Relaxed structures: Cu2SeTe

In Cu2SeTe, one Cu atom in 16 (8-fold site) was replaced by Ga, Ag or In. All runs used one cell of 32 atoms, in which the atoms and the lattice relaxed.

Cu2SeTe (Pmm2), relaxed in PBE+D3(BJ):
{"group": "Pmm2", "cell": {"a": 3.048, "b": 3.951, "c": 6.425}, "sites": [["Cu", "1b", 0, 0.5, 0.5397], ["Cu", "1c", 0.5, 0, 0.4355], ["Se", "1d", 0.5, 0.5, 0.2235], ["Te", "1a", 0, 0, 0.8014]]}

Ga substituting for Cu (8-fold site) in Cu2SeTe (Pmm2), 1 in 16, relaxed in PBE+D3(BJ):
32
Lattice="-6.3042 -0.0109 -6.3528 6.3075 0.0116 -6.356 6.2914 -7.9245 -0.0012" pbc="T T T"
Te 3.116 -3.874 -11.356
Te 6.285 -7.92 -11.348
Cu 2.93 -5.905 -9.784
Cu -0.141 -1.928 -9.69
Cu 3.164 -1.98 -9.553
Ga 6.302 -5.943 -9.496
Cu 1.412 -3.926 -9.16
Cu -1.904 -0.019 -9.161
Cu 4.615 -3.957 -9.118
Cu 1.717 0 -9.108
Se 4.502 -5.969 -7.8
Se 1.288 -5.944 -7.792
Se 8.106 -5.909 -7.8
Se -1.816 -2.005 -7.791
Se 1.408 -1.971 -7.771
Se 4.942 -1.984 -7.782
Te 9.431 -7.823 -5.189
Te 3.161 -4.051 -5.194
Te 0.029 -0.062 -5.173
Te 6.269 -3.872 -5.148
Te 0.001 -3.988 -5.019
Te -3.119 -0.099 -5.006
Cu 3.13 -1.977 -3.671
Cu 6.289 -5.937 -3.638
Cu 3.362 -5.987 -3.443
Cu 0.14 -2.034 -3.394
Cu 1.88 -3.96 -2.824
Cu 4.738 -3.951 -2.837
Cu -1.406 -0.043 -2.818
Cu 1.542 0.002 -2.845
Se 4.995 -5.952 -1.441
Se 1.765 -1.969 -1.45

Ag substituting for Cu (8-fold site) in Cu2SeTe (Pmm2), 1 in 16, relaxed in PBE+D3(BJ):
{"group": "Fmm2", "cell": {"a": 12.26, "b": 15.868, "c": 12.879}, "sites": [["Ag", "4a", 0, 0, 0.6492], ["Cu", "4a", 0, 0, 0.1534], ["Cu", "8b", 0.25, 0.25, 0.1451], ["Cu", "8c", 0, 0.2488, 0.6411], ["Cu", "8d", 0.2471, 0, 0.1466], ["Cu", "16e", 0.1244, 0.1244, 0.0942], ["Cu", "16e", 0.1356, 0.1247, 0.5877], ["Se", "8d", 0.1112, 0, 0.9863], ["Se", "8d", 0.1415, 0, 0.4823], ["Se", "16e", 0.125, 0.2492, 0.9876], ["Te", "8c", 0, 0.1264, 0.2774], ["Te", "8c", 0, 0.1345, 0.7803], ["Te", "16e", 0.2495, 0.1255, 0.7753]]}

In substituting for Cu (8-fold site) in Cu2SeTe (Pmm2), 1 in 16, relaxed in PBE+D3(BJ):
32
Lattice="-6.279 -0.0097 -6.4167 6.279 -0.0097 -6.4167 6.279 -7.9874 -0.0124" pbc="T T T"
Te -0.006 -0.132 -11.725
Te 3.129 -4.009 -11.591
Cu -0.006 -2 -10.033
Cu 3.056 -2.017 -9.963
Cu 2.949 -5.998 -9.936
In 6.273 -6.164 -9.712
Cu 1.476 -3.993 -9.336
Cu 4.353 -3.979 -9.167
Cu -2.105 -0.023 -8.961
Cu 2.093 -0.023 -8.961
Se 1.278 -5.963 -7.896
Se -1.332 -2.023 -7.907
Se 1.32 -2.023 -7.907
Se 4.492 -1.976 -7.868
Se 4.424 -5.961 -7.807
Se 8.122 -5.961 -7.807
Te 6.273 -4.018 -5.296
Te 3.096 -7.985 -5.154
Te 9.45 -7.985 -5.154
Te 3.138 -3.999 -5.174
Te -0.006 -0.133 -5.08
Te -0.006 -3.866 -4.997
Cu 6.273 -5.997 -3.685
Cu 3.318 -5.989 -3.52
Cu 3.21 -2.007 -3.547
Cu -0.006 -2.078 -3.16
Cu 4.791 -3.984 -2.919
Cu 1.914 -3.97 -2.751
Cu -1.512 -0.011 -2.821
Cu 1.5 -0.011 -2.821
Se 4.989 -5.953 -1.479
Se 1.775 -1.967 -1.451
